Relaxed structures: NbN

The amount of C in strained NbN was varied, by putting it in place of one N atom in cells of 54, 36 and 16 atoms. In each cell the atoms and the lattice normal to the strained plane relaxed.

NbN (P-6m2), under -0.5% of biaxial strain in the (0001) plane, relaxed in PBE:
{"group": "P-6m2", "cell": {"a": 2.945, "c": 2.888}, "sites": [["N", "1a", 0, 0, 0], ["Nb", "1d", "1/3", "2/3", 0.5]]}

C substituting for N in NbN (P-6m2), under -0.5% of biaxial strain in the (0001) plane, 3.7% C, relaxed in PBE:
{"group": "P-6m2", "cell": {"a": 8.835, "c": 8.662}, "sites": [["C", "1e", "2/3", "1/3", 0], ["N", "1a", 0, 0, 0], ["N", "1c", "1/3", "2/3", 0], ["N", "2g", 0, 0, 0.3332], ["N", "2h", "1/3", "2/3", 0.3334], ["N", "2i", "2/3", "1/3", 0.3341], ["N", "6l", 0.0009, 0.3333, 0], ["N", "12o", 0, 0.3327, 0.3339], ["Nb", "3k", 0.222, 0.111, 0.5], ["Nb", "3k", 0.2221, 0.4442, 0.5], ["Nb", "3k", 0.5556, 0.1112, 0.5], ["Nb", "6n", 0.2222, 0.1111, 0.1666], ["Nb", "6n", 0.2222, 0.4444, 0.1667], ["Nb", "6n", 0.5555, 0.111, 0.1663]]}

C substituting for N in NbN (P-6m2), under -0.5% of biaxial strain in the (0001) plane, 5.56% C, relaxed in PBE:
{"group": "R3m", "cell": {"a": 8.835, "c": 17.32}, "sites": [["C", "3a", 0, 0, 0.8888], ["N", "3a", 0, 0, 0.056], ["N", "3a", 0, 0, 0.2222], ["N", "3a", 0, 0, 0.3888], ["N", "3a", 0, 0, 0.5556], ["N", "3a", 0, 0, 0.7219], ["N", "18c", 0.0007, 0.3334, 0.0556], ["N", "18c", 0.0009, 0.3333, 0.2222], ["Nb", "9b", 0.2221, 0.4442, 0.4724], ["Nb", "9b", 0.2221, 0.1111, 0.1389], ["Nb", "9b", 0.2222, 0.4444, 0.3056], ["Nb", "9b", 0.2222, 0.4444, 0.9722], ["Nb", "9b", 0.2222, 0.1111, 0.972], ["Nb", "9b", 0.2222, 0.1111, 0.4722]]}

C substituting for N in NbN (P-6m2), under -0.5% of biaxial strain in the (0001) plane, 12.5% C, relaxed in PBE:
{"group": "P-6m2", "cell": {"a": 5.89, "c": 5.767}, "sites": [["C", "1a", 0, 0, 0], ["N", "1b", 0, 0, 0.5], ["N", "3j", 0.0005, 0.5002, 0], ["N", "3k", 0.5016, 0.0031, 0.5], ["Nb", "2i", "2/3", "1/3", 0.2501], ["Nb", "6n", 0.1665, 0.333, 0.2493]]}
